Relaxed structures: Nb3Se2S4

Sheets with different numbers of (001) layers were taken from layered Nb3Se2S4, stacked as in the bulk. Indices refer to the conventional cell of the ordered crystal (P1). On the hexagonal axes of the simpler crystal in which Se and S aren't told apart, (001) is of the type {0001}. Each sheet stands free in vacuum, and its atoms and in-plane lattice relaxed.

A sheet of Nb3Se2S4 (P1), 1 layer, relaxed in PBE+D3(BJ) (VASP):
9
Lattice="5.7932 -0.0025 0 -2.8945 5.0183 0 0 0 16.4615" pbc="T T F"
Se -1.962 3.473 6.479
S 3.829 0.126 6.716
S 0.934 1.8 6.666
Nb -0.024 0.143 8.229
Nb 2.846 1.799 8.229
Nb -0.022 3.456 8.229
S -1.962 3.473 9.742
S 0.934 1.8 9.792
Se 3.829 0.126 9.979

A sheet of Nb3Se2S4 (P1), 2 layers, relaxed in PBE+D3(BJ) (VASP):
18
Lattice="5.7836 -0.001 0 -2.8884 5.0086 0 0 0 22.4881" pbc="T T F"
Se -1.961 3.472 6.449
S 0.93 1.802 6.634
S 3.821 0.133 6.683
Nb -0.023 0.149 8.203
Nb 2.839 1.804 8.202
Nb -0.025 3.455 8.201
S -1.959 3.473 9.718
S 0.929 1.803 9.764
Se 3.822 0.129 9.937
Se 2.827 1.924 12.548
S -0.061 0.247 12.72
S -0.061 3.586 12.766
Nb 1.846 0.247 14.279
Nb -1.015 1.903 14.279
Nb 1.875 3.606 14.284
S 2.831 1.917 15.804
S -0.063 0.25 15.852
Se -0.061 3.588 16.037
